Relaxed structures: Y4Al4O11

One point defect at a time was put into Y4Al4O11: Al vacancy (5-fold site); Al interstitial. The perfect cell has 38 atoms. Its lattice was held, and the atoms relaxed.

Y4Al4O11 (Pm), relaxed in HSE06:
{"group": "Pm", "cell": {"a": 5.166, "b": 7.326, "c": 5.317, "beta": 90.16}, "sites": [["Al", "2c", 0.0105, 0.2528, 0.4455], ["Al", "2c", 0.5099, 0.2509, 0.9467], ["O", "1a", 0.0934, 0, 0.4247], ["O", "1a", 0.4277, 0, 0.9233], ["O", "1b", 0.5936, 0.5, 0.9693], ["O", "2c", 0.2154, 0.2927, 0.1512], ["O", "2c", 0.3044, 0.2947, 0.6523], ["O", "2c", 0.7148, 0.2073, 0.242], ["O", "2c", 0.8047, 0.208, 0.7407], ["Y", "1a", 0.5218, 0, 0.5002], ["Y", "1a", 0.9999, 0, 0.0012], ["Y", "1b", 0.0205, 0.5, 0.8899], ["Y", "1b", 0.4991, 0.5, 0.3937]]}

A neutral Al vacancy (5-fold site) in Y4Al4O11 (Pm), 38-atom cell, spin-polarized, relaxed in HSE06:
37
Lattice="-5.1511 0 -5.3168 5.1806 0 -5.3166 5.1659 -7.3265 0.0001" pbc="T T T"
Y 5.176 -7.131 -10.438
O 1.117 -2.282 -9.777
O 3.618 -5.711 -9.423
Y 2.553 -3.685 -8.602
Al 0.064 -1.827 -8.269
O 0.441 -0.103 -8.299
Y 2.964 -7.166 -7.963
O 1.582 -5.126 -7.223
O 6.843 -5.145 -7.091
O 1.519 -2.264 -7.138
O 4.193 -1.583 -6.763
O -1.042 -1.56 -6.714
O 4.117 -5.762 -6.583
Y 5.321 -3.791 -5.963
Y 0.155 -3.708 -5.885
O 2.24 -0.041 -5.766
O -2.99 -0.041 -5.7
Al 2.655 -5.475 -5.586
Al 7.837 -5.455 -5.627
Al 2.702 -1.859 -5.612
Al -2.555 -1.849 -5.611
O -2.047 -3.622 -5.466
O 3.13 -3.646 -5.486
Y 5.205 -7.299 -5.449
O 1.191 -5.155 -4.591
O 6.229 -5.101 -4.486
O 1.058 -2.267 -4.435
O 3.723 -5.786 -3.958
O -1.443 -1.53 -3.982
O 3.688 -1.533 -4.025
Y 2.48 -3.75 -3.254
O 5.85 -7.289 -3.17
Al 5.273 -5.619 -2.945
Al 0.121 -1.591 -2.925
Y 2.541 -7.231 -2.692
O 1.446 -2.317 -1.86
O 4.24 -5.764 -1.395

A neutral Al vacancy (5-fold site) in Y4Al4O11 (Pm), 38-atom cell, spin-polarized, relaxed in PBEsol:
37
Lattice="-5.1487 0 -5.3291 5.1756 0 -5.3263 5.1622 -7.3176 0.0014" pbc="T T T"
Y 5.164 -7.13 -10.455
O 1.109 -2.281 -9.803
O 3.621 -5.7 -9.434
Y 2.554 -3.68 -8.625
Al 0.059 -1.83 -8.285
O 0.433 -0.092 -8.314
Y 2.968 -7.154 -7.975
O 1.587 -5.116 -7.236
O 1.525 -2.259 -7.154
O 6.829 -5.142 -7.115
O 4.19 -1.564 -6.768
O -1.04 -1.556 -6.725
O 4.124 -5.756 -6.598
Y 5.318 -3.79 -5.986
Y 0.156 -3.708 -5.898
O 2.231 -0.035 -5.773
O -2.996 -0.037 -5.718
Al 2.65 -5.472 -5.597
Al 7.828 -5.452 -5.637
Al 2.694 -1.856 -5.618
Al -2.558 -1.847 -5.627
O -2.042 -3.619 -5.481
O 3.134 -3.644 -5.494
Y 5.194 -7.292 -5.449
O 1.18 -5.149 -4.593
O 6.225 -5.09 -4.499
O 1.058 -2.266 -4.451
O 3.715 -5.79 -3.966
O -1.448 -1.523 -3.99
O 3.678 -1.527 -4.027
Y 2.472 -3.751 -3.265
O 5.863 -7.278 -3.184
Al 5.268 -5.608 -2.949
Al 0.12 -1.591 -2.93
Y 2.533 -7.229 -2.69
O 1.45 -2.319 -1.865
O 4.236 -5.761 -1.394

A neutral Al vacancy (5-fold site) in Y4Al4O11 (Pm), 38-atom cell, spin-polarized, relaxed in r2SCAN:
37
Lattice="-5.1624 0 -5.323 5.1926 0 -5.3234 5.1775 -7.346 -0.0002" pbc="T T T"
Y 5.188 -7.156 -10.454
O 1.123 -2.281 -9.784
O 3.632 -5.724 -9.436
Y 2.574 -3.697 -8.6
Al 0.065 -1.836 -8.277
O 0.434 -0.104 -8.298
Y 2.964 -7.19 -7.979
O 1.583 -5.145 -7.227
O 6.852 -5.164 -7.099
O 1.523 -2.263 -7.142
O 4.201 -1.59 -6.775
O -1.048 -1.572 -6.725
O 4.121 -5.77 -6.601
Y 5.332 -3.797 -5.971
Y 0.152 -3.72 -5.885
O 2.255 -0.04 -5.768
O -2.988 -0.04 -5.697
Al 2.66 -5.488 -5.593
Al 7.854 -5.47 -5.634
Al -2.559 -1.855 -5.615
Al 2.707 -1.865 -5.62
Y 5.221 -7.314 -5.474
O 3.129 -3.656 -5.499
O -2.061 -3.634 -5.477
O 1.196 -5.174 -4.589
O 6.248 -5.116 -4.49
O 1.068 -2.267 -4.439
O 3.736 -5.797 -3.971
O -1.442 -1.54 -3.993
O 3.701 -1.543 -4.035
O 5.855 -7.307 -3.173
Y 2.494 -3.758 -3.249
Al 5.285 -5.633 -2.951
Al 0.122 -1.596 -2.932
Y 2.545 -7.25 -2.707
O 1.454 -2.31 -1.859
O 4.243 -5.778 -1.402

A neutral Al vacancy (5-fold site) in Y4Al4O11 (Pm), 38-atom cell, spin-polarized, relaxed in r2SCAN+D3(BJ):
37
Lattice="-5.1475 0 -5.3039 5.1773 0 -5.3041 5.1624 -7.3182 -0.0001" pbc="T T T"
Y 5.171 -7.134 -10.418
O 1.12 -2.267 -9.748
O 3.628 -5.696 -9.399
Y 2.579 -3.683 -8.562
O 0.425 -0.1 -8.259
Al 0.064 -1.833 -8.245
Y 2.952 -7.166 -7.953
O 1.575 -5.125 -7.197
O 6.824 -5.148 -7.075
O 1.52 -2.251 -7.114
O 4.189 -1.59 -6.751
O -1.046 -1.572 -6.701
O 4.107 -5.74 -6.586
Y 5.315 -3.779 -5.951
Y 0.149 -3.708 -5.859
O -2.976 -0.038 -5.674
O 2.254 -0.038 -5.741
Al 2.65 -5.467 -5.573
Al 7.828 -5.45 -5.612
Al 2.694 -1.859 -5.598
Al -2.553 -1.849 -5.595
Y 5.207 -7.283 -5.463
O -2.06 -3.622 -5.462
O 3.116 -3.643 -5.481
O 1.191 -5.159 -4.564
O 6.233 -5.095 -4.473
O 1.068 -2.258 -4.423
O 3.727 -5.774 -3.962
O -1.437 -1.539 -3.981
O 3.69 -1.543 -4.02
O 5.837 -7.278 -3.163
Y 2.495 -3.743 -3.231
Al 5.269 -5.607 -2.942
Al 0.122 -1.591 -2.924
Y 2.535 -7.223 -2.702
O 1.453 -2.295 -1.851
O 4.226 -5.756 -1.4

A neutral Al interstitial in Y4Al4O11 (Pm), 38-atom cell, spin-polarized, relaxed in HSE06:
39
Lattice="-5.1511 0 -5.3168 5.1806 0 -5.3166 5.1659 -7.3265 0.0001" pbc="T T T"
Y 5.161 -7.277 -10.605
O 1.115 -2.139 -9.869
O 3.688 -5.959 -9.372
Y 2.546 -3.663 -8.679
O 0.507 -0.087 -8.395
Al 0.08 -1.874 -8.334
Al 5.212 -5.75 -8.066
Y -2.476 -0.017 -7.941
O 6.784 -5.388 -7.159
O 1.606 -5.147 -7.206
O 1.606 -2.179 -7.206
O -0.984 -1.548 -6.704
O 4.141 -5.927 -6.639
O 4.141 -1.399 -6.639
Y 0.053 -3.663 -6.191
Y 5.368 -3.663 -5.992
O 2.168 -7.248 -5.673
O 2.168 -0.079 -5.673
Al 7.794 -5.552 -5.597
Al 2.639 -5.434 -5.582
Al 2.639 -1.892 -5.582
Al -2.537 -1.774 -5.598
O 3.18 -3.663 -5.489
Y -0.02 -0.05 -5.288
O 6.266 -5.188 -4.552
O 1.106 -5.045 -4.496
O 1.106 -2.282 -4.496
O -1.492 -1.367 -4.055
O 3.675 -5.766 -4
O 3.675 -1.56 -4
Al 0.026 -3.663 -3.696
O 5.658 -7.24 -3.079
Y 2.707 -3.663 -3.094
Al 5.231 -5.453 -3.017
Al 0.032 -1.577 -2.749
Y 2.675 -7.309 -2.624
O 1.604 -1.938 -1.842
O 4.167 -5.779 -1.388
O 2.845 -3.663 -0.425

A neutral Al interstitial in Y4Al4O11 (Pm), 38-atom cell, spin-polarized, relaxed in PBEsol:
39
Lattice="-5.1487 0 -5.3291 5.1756 0 -5.3263 5.1622 -7.3176 0.0014" pbc="T T T"
Y 5.154 -7.27 -10.618
O 1.107 -2.143 -9.898
O 3.685 -5.947 -9.384
Y 2.525 -3.659 -8.694
Al 0.075 -1.883 -8.354
O 0.514 -0.092 -8.414
Al 5.206 -5.743 -8.083
Y -2.473 -0.017 -7.949
O 6.783 -5.364 -7.177
O 1.613 -5.142 -7.221
O 1.613 -2.176 -7.221
O -0.979 -1.545 -6.717
O 4.139 -5.921 -6.646
O 4.139 -1.396 -6.646
Y 0.059 -3.659 -6.214
Y 5.36 -3.659 -6.022
O 2.161 -7.247 -5.686
O 2.161 -0.071 -5.686
Al 7.792 -5.54 -5.605
Al 2.635 -5.43 -5.591
Al 2.635 -1.888 -5.591
Al -2.533 -1.778 -5.608
O 3.18 -3.659 -5.487
Y -0.021 -0.047 -5.292
O 6.255 -5.175 -4.568
O 1.093 -5.045 -4.513
O 1.093 -2.273 -4.513
O -1.49 -1.37 -4.057
O 3.665 -5.769 -4.005
O 3.665 -1.548 -4.005
Al 0.006 -3.659 -3.713
O 5.663 -7.226 -3.085
Y 2.691 -3.659 -3.109
Al 5.224 -5.435 -3.025
Al 0.031 -1.574 -2.756
Y 2.675 -7.301 -2.62
O 1.607 -1.953 -1.851
O 4.17 -5.772 -1.388
O 2.862 -3.659 -0.414

A neutral Al interstitial in Y4Al4O11 (Pm), 38-atom cell, spin-polarized, relaxed in r2SCAN:
39
Lattice="-5.1624 0 -5.323 5.1926 0 -5.3234 5.1775 -7.346 -0.0002" pbc="T T T"
Y 5.177 -7.297 -10.628
O 1.122 -2.141 -9.876
O 3.701 -5.967 -9.387
Y 2.565 -3.673 -8.676
O 0.499 -0.085 -8.402
Al 0.083 -1.874 -8.345
Al 5.22 -5.763 -8.08
Y -2.484 -0.017 -7.959
O 6.792 -5.409 -7.161
O 1.607 -5.172 -7.211
O 1.607 -2.174 -7.211
O 4.145 -5.937 -6.653
O -0.993 -1.556 -6.719
O 4.145 -1.409 -6.653
Y 0.053 -3.673 -6.203
Y 5.375 -3.673 -6.002
O 2.182 -7.268 -5.671
O 2.182 -0.078 -5.671
Al 7.81 -5.567 -5.603
Al 2.647 -5.449 -5.588
Al 2.647 -1.897 -5.588
Al -2.545 -1.779 -5.602
O 3.176 -3.673 -5.506
Y -0.016 -0.049 -5.304
O 6.284 -5.205 -4.553
O 1.107 -5.066 -4.501
O 1.107 -2.28 -4.501
O -1.492 -1.379 -4.064
O 3.688 -5.777 -4.01
O 3.688 -1.569 -4.01
Al 0.05 -3.673 -3.7
O 5.661 -7.261 -3.079
Y 2.72 -3.673 -3.082
Al 5.245 -5.472 -3.022
Al 0.027 -1.583 -2.757
Y 2.678 -7.329 -2.636
O 1.6 -1.937 -1.837
O 4.169 -5.79 -1.396
O 2.856 -3.673 -0.421

A neutral Al interstitial in Y4Al4O11 (Pm), 38-atom cell, spin-polarized, relaxed in r2SCAN+D3(BJ):
39
Lattice="-5.1475 0 -5.3039 5.1773 0 -5.3041 5.1624 -7.3182 -0.0001" pbc="T T T"
Y 5.162 -7.271 -10.592
O 1.12 -2.134 -9.84
O 3.692 -5.941 -9.353
Y 2.569 -3.659 -8.641
O 0.495 -0.087 -8.37
Al 0.083 -1.873 -8.315
Al 5.202 -5.741 -8.055
Y -2.479 -0.017 -7.933
O 1.603 -5.155 -7.183
O 1.603 -2.163 -7.183
O 6.769 -5.386 -7.135
O -0.992 -1.553 -6.698
O 4.131 -5.912 -6.63
O 4.131 -1.407 -6.63
Y 0.054 -3.659 -6.179
Y 5.354 -3.659 -5.98
O 2.179 -7.243 -5.646
Al 7.787 -5.544 -5.582
Al 2.637 -5.429 -5.567
Al 2.637 -1.889 -5.567
Al -2.537 -1.774 -5.582
O 2.179 -0.075 -5.646
O 3.161 -3.659 -5.487
Y -0.015 -0.047 -5.288
O 6.267 -5.184 -4.536
O 1.102 -5.052 -4.481
O 1.102 -2.267 -4.481
O 3.678 -5.753 -3.997
O 3.678 -1.565 -3.997
O -1.485 -1.378 -4.049
Al 0.054 -3.659 -3.687
O 5.643 -7.231 -3.066
Y 2.716 -3.659 -3.064
Al 5.231 -5.446 -3.011
Al 0.025 -1.577 -2.751
Y 2.669 -7.301 -2.629
O 1.592 -1.932 -1.831
O 4.156 -5.765 -1.394
O 2.852 -3.659 -0.421
